Crystal record: Mg2Hg2S3Se (P3m1)

Mg2Hg2S3Se was built from Mg2Zn2S3Se (P3m1; itself made from ZnS by substitution) by replacing Zn by Hg.

Method
We optimised the atoms and lattice with plane-wave PBEsol in ABINIT, keeping the symmetry. We then ran the hybrid HSE06@PBE (GPAW) on the result. For comparison we relaxed it with the machine-learned potential SevenNet-l3i5 and PW91 (VASP).

Computing times, on virtual CPUs of a shared server
Method | k-points | One run
PBEsol (ABINIT) | 12×12×3 | 3.6 min on 16 CPUs
PW91 (VASP) | 12×12×3 | not given
HSE06@PBE (GPAW) | 7×7×2 | not given
SevenNet-l3i5 | n/a | under 1 s on 1 CPU
One run is the wall time to compute the 8-atom cell from scratch, at fixed geometry with those k-points, plus any analysis of its bands, orbitals and charges, which differs between methods.

Spin-orbit coupling is left out of the properties listed below, though the crystal holds Hg. The formation energy's elemental references include the S8 molecule.

Structure
The crystal is trigonal (P3m1). Its primitive cell in POSCAR format:
Mg2Hg2S3Se
1.0
2.0723 -3.5893 0
-4.1446 0 0
0 0 -13.3649
Mg S Hg Se
2 3 2 1
Direct
0.3333 0.6667 0.7499
0 0 0.5176
0.6667 0.3333 0.0557
0.3333 0.6667 0.5665
0 0 0.7994
0.6667 0.3333 0.2457
0 0 0.9916
0 0 0.3237

Stability
At 0 K, SevenNet-l3i5 finds no imaginary vibration in a supercell of 32 atoms.

Properties
Method | Band gap (eV) | Formation energy (eV/atom) | Volume per atom (Å³) | Bulk modulus (GPa)
PBEsol | 0.12 | −0.774 | 24.85 | n/a
HSE06@PBE | 0.98 | n/a | n/a | n/a
SevenNet-l3i5 | n/a | −0.750 | 25.99 | 48
PW91 | 0.14 | −0.781 | 25.88 | n/a

The PBEsol gap is so narrow that the bands may be crossed or inverted. Local-orbital PBE+D4 in the program CP2K has no result, as it failed a test of convergence.